Relaxed structures: InGa2Sb3

Biaxial strain was applied to InGa2Sb3 in the (100) plane. Positive strain is tensile. Indices refer to the conventional cell of the ordered crystal (I-4m2). On the cubic axes of the simpler crystal in which Ga and In aren't told apart, (100) is of the type {110}. The atoms and the rest of the lattice relaxed, so that the only stress is the imposed one.

InGa2Sb3 (I-4m2), -1.2% biaxial strain in the (100) plane, relaxed in r2SCAN (VASP):
{"group": "Imm2", "cell": {"a": 4.389, "b": 4.476, "c": 18.575}, "sites": [["Ga", "2b", 0, 0.5, 0.1699], ["Ga", "2b", 0, 0.5, 0.8292], ["In", "2b", 0, 0.5, 0.4994], ["Sb", "2a", 0, 0, 0.0917], ["Sb", "2a", 0, 0, 0.4094], ["Sb", "2a", 0, 0, 0.7505]]}

InGa2Sb3 (I-4m2), -1.2% biaxial strain in the (100) plane, relaxed in PBEsol (VASP):
{"group": "Imm2", "cell": {"a": 4.378, "b": 4.469, "c": 18.461}, "sites": [["Ga", "2a", 0, 0, 0.1697], ["Ga", "2a", 0, 0, 0.8291], ["In", "2a", 0, 0, 0.4993], ["Sb", "2b", 0, 0.5, 0.0918], ["Sb", "2b", 0, 0.5, 0.4095], ["Sb", "2b", 0, 0.5, 0.7506]]}

InGa2Sb3 (I-4m2), +1.2% biaxial strain in the (100) plane, relaxed in r2SCAN (VASP):
{"group": "Imm2", "cell": {"a": 4.414, "b": 4.495, "c": 19.026}, "sites": [["Ga", "2a", 0, 0, 0.1699], ["Ga", "2a", 0, 0, 0.8294], ["In", "2a", 0, 0, 0.4994], ["Sb", "2b", 0, 0.5, 0.0915], ["Sb", "2b", 0, 0.5, 0.4095], ["Sb", "2b", 0, 0.5, 0.7504]]}

InGa2Sb3 (I-4m2), +1.2% biaxial strain in the (100) plane, relaxed in PBEsol (VASP):
{"group": "Imm2", "cell": {"a": 4.397, "b": 4.484, "c": 18.91}, "sites": [["Ga", "2a", 0, 0, 0.1697], ["Ga", "2a", 0, 0, 0.8293], ["In", "2a", 0, 0, 0.4994], ["Sb", "2b", 0, 0.5, 0.0915], ["Sb", "2b", 0, 0.5, 0.4096], ["Sb", "2b", 0, 0.5, 0.7505]]}

InGa2Sb3 (I-4m2), +2.4% biaxial strain in the (100) plane, relaxed in r2SCAN (VASP):
{"group": "Imm2", "cell": {"a": 4.388, "b": 4.549, "c": 19.252}, "sites": [["Ga", "2a", 0, 0, 0.1695], ["Ga", "2a", 0, 0, 0.8291], ["In", "2a", 0, 0, 0.499], ["Sb", "2b", 0, 0.5, 0.0918], ["Sb", "2b", 0, 0.5, 0.4099], ["Sb", "2b", 0, 0.5, 0.7507]]}

InGa2Sb3 (I-4m2), +2.4% biaxial strain in the (100) plane, relaxed in PBEsol (VASP):
{"group": "Imm2", "cell": {"a": 4.369, "b": 4.537, "c": 19.134}, "sites": [["Ga", "2b", 0, 0.5, 0.1693], ["Ga", "2b", 0, 0.5, 0.829], ["In", "2b", 0, 0.5, 0.4989], ["Sb", "2a", 0, 0, 0.0918], ["Sb", "2a", 0, 0, 0.4101], ["Sb", "2a", 0, 0, 0.7508]]}

InGa2Sb3 (I-4m2), +2.4% biaxial strain in the (100) plane, relaxed in LDA (GPAW):
{"group": "Imm2", "cell": {"a": 4.317, "b": 4.485, "c": 18.905}, "sites": [["Ga", "2b", 0, 0.5, 0.1692], ["Ga", "2b", 0, 0.5, 0.8291], ["In", "2b", 0, 0.5, 0.4989], ["Sb", "2a", 0, 0, 0.0915], ["Sb", "2a", 0, 0, 0.4104], ["Sb", "2a", 0, 0, 0.7509]]}

InGa2Sb3 (I-4m2), +2.4% biaxial strain in the (100) plane, other dimensions held, relaxed in r2SCAN (VASP):
{"group": "Imm2", "cell": {"a": 4.442, "b": 4.549, "c": 19.252}, "sites": [["Ga", "2b", 0, 0.5, 0.1697], ["Ga", "2b", 0, 0.5, 0.8293], ["In", "2b", 0, 0.5, 0.4993], ["Sb", "2a", 0, 0, 0.0914], ["Sb", "2a", 0, 0, 0.4097], ["Sb", "2a", 0, 0, 0.7505]]}

InGa2Sb3 (I-4m2), +2.4% biaxial strain in the (100) plane, other dimensions held, relaxed in PBEsol (VASP):
{"group": "Imm2", "cell": {"a": 4.431, "b": 4.537, "c": 19.134}, "sites": [["Ga", "2a", 0, 0, 0.1696], ["Ga", "2a", 0, 0, 0.8294], ["In", "2a", 0, 0, 0.4993], ["Sb", "2b", 0, 0.5, 0.0914], ["Sb", "2b", 0, 0.5, 0.4098], ["Sb", "2b", 0, 0.5, 0.7505]]}
